Crystal record: Sb4N6Se (Pnnm)

This crystal was derived from P4N6O (Pnnm) by replacing P by Sb, then replacing O by Se.

We optimised the atoms and lattice with plane-wave HSE06 in our DFT code, keeping the symmetry. For comparison we relaxed it with r2SCAN (our DFT code) and the machine-learned potential SevenNet-0.

Computing times, on virtual CPUs of a shared AMD EPYC server
Method | k-points | One run
HSE06 (our DFT code) | 3×3×3 | 61 s on 4 CPUs
r2SCAN (our DFT code) | 3×3×3 | 80 s on 1 CPU
LAK (VASP) | 3×3×3 | not given
TASK (VASP) | 3×3×3 | not given
DD-r2SCANH (VASP) | 2×2×2 | not given
SevenNet-0 | n/a | under 1 s on 1 CPU
One run is the wall time to compute the 22-atom cell from scratch, at fixed geometry with those k-points, plus any analysis of its bands, orbitals and charges, which differs between methods. One run of DD-r2SCANH (VASP) leaves out the run for its permittivity. Semilocal runs correct the energies, forces and stresses of HSE06 (our DFT code) for a coarse k-mesh, and a single run's time leaves them out.

A machine-learned potential finds that this structure, once disturbed, distorts and gains at least 64 meV per atom. Spin-orbit coupling is left out of the properties listed below, though the crystal holds Sb. The HSE06 k-mesh is coarse, which can put its gap about 0.05 eV off.

data_Sb4N6Se
_symmetry_space_group_name_H-M 'Pnnm'
_symmetry_Int_Tables_number 58
_cell_length_a 6.877
_cell_length_b 8.499
_cell_length_c 8.122
_cell_angle_alpha 90
_cell_angle_beta 90
_cell_angle_gamma 90
loop_
_atom_site_label
_atom_site_fract_x
_atom_site_fract_y
_atom_site_fract_z
N1 0.16 0.0884 0
N2 0.4078 0.3094 0.2084
Se1 0 0.5 0
Sb1 0 0 0.1903
Sb2 0.273 0.3044 0

Property | Method and value
Band gap (eV) | HSE06 gives 1.18, r2SCAN gives 0.55
Formation energy (eV/atom) | HSE06 gives 0.993, r2SCAN gives 0.881, SevenNet-0 gives 0.817
Volume per atom (Å³) | HSE06 gives 21.58, r2SCAN gives 21.18, SevenNet-0 gives 21.31
Bulk modulus (GPa) | HSE06 gives 38, r2SCAN gives 33

In HSE06 the gap is direct. LDA in the program Quantum ESPRESSO disagrees on the band gap, giving 0.17 eV. PBEsol in our DFT code disagrees on the band gap, giving 0.25 eV. PBEsol in the program VASP has no result, as its relaxation didn't settle in 14 steps.

At 0 K, PBEsol in our DFT code finds it unstable, with imaginary vibration at the zone centre (down to 157i cm⁻¹). In HSE06 it is unstable against its elements.